Crystal record: SrNiCuSi (R3m)

SrNiCuSi was modelled from SrNiCuGa (R3m) by replacing Ga by Si.

r2SCAN: meta-GGA DFT (our DFT code), gave the structure
PBEsol: plane-wave DFT (our DFT code), relaxed for itself

Computing times, on virtual CPUs of a shared AMD EPYC server
Method | k-points | One run
r2SCAN (our DFT code) | 10×10×10 | 57 s on 1 CPU
PBEsol (our DFT code) | 10×10×10 | 38 s on 1 CPU
SCAN (VASP) | 10×10×10 | not given
r2SCAN-L (VASP) | 10×10×10 | not given
HSE06 (our DFT code) | 8×8×8 | 52 s on 4 CPUs
PBEsol+DMFT (w2dynamics) | 12×12×12 | not given
One run is the wall time to compute the 4-atom cell from scratch, at fixed geometry with those k-points, plus any analysis of its bands, orbitals and charges, which differs between methods. DMFT's k-points and times are for primitive cells, which can have fewer atoms, and one run covers its bands and all the iterations of its loop.

The properties listed below are for a state with no moment on Ni. The plasma energy is the unscreened one, from the bands' slopes on the Fermi surface, which was sampled on a fine grid of its own, and not on the k-mesh. It is not the plasmon's energy, which is shifted by transitions between bands. Among metals that have been measured, Drude fits to optical data mostly come within 10% of such values for simple and noble metals. They are up to about 40% lower for transition metals and their compounds, and lower still for strongly correlated ones. The mean over directions is a root mean square, and can be far from the value in any one direction: here the values in the basal plane and along c differ by a factor of up to 4.3. The resistivity is only the part that phonons cause in a perfect, ordered crystal, by the Boltzmann equation with harmonic phonons and no thermal expansion. In tests, half of 74 compounds measured 1.1 to 2 times r2SCAN's value, or 1.2 to 2.1 times PBEsol's, in part from their defects. A quarter measured more, carbides often several times as much, and a few about a third less than was computed. The mean over directions is the inverse of the mean conductivity, and is near a polycrystal's value.

The crystal is trigonal (R3m). Its primitive cell in extended XYZ format, in Å:
4
Lattice="2.0312 3.5181 0 -2.0312 3.5181 0 0 -2.3454 5.2834" pbc="T T T"
Ni 0 4.691 2.304
Cu 0 0 2.998
Si 0 2.345 2.508
Sr 0 0 0.006

Formation energy (eV/atom): r2SCAN gives −0.411, PBEsol gives −0.415
Volume per atom (Å³): r2SCAN gives 18.88, PBEsol gives 18.50
Resistivity from phonons at 300 K (mean over directions), in μΩ cm: r2SCAN gives 12.0, PBEsol gives 12.5
Drude plasma energy (mean over directions), in eV: r2SCAN gives 5.05, PBEsol gives 5.06

It has no band gap in r2SCAN. It has none in HSE06 either. Dynamical mean-field theory (PBEsol+DMFT in w2dynamics; U = 8.5 eV and J = 0.93 eV on Ni d) describes the paramagnet at 600 K. Such results depend on U and J. The paramagnet is a Fermi liquid. It has a mass enhancement of 1.1 and no large unscreened d moment.

At 0 K, r2SCAN finds no imaginary vibration in a supercell of 256 atoms.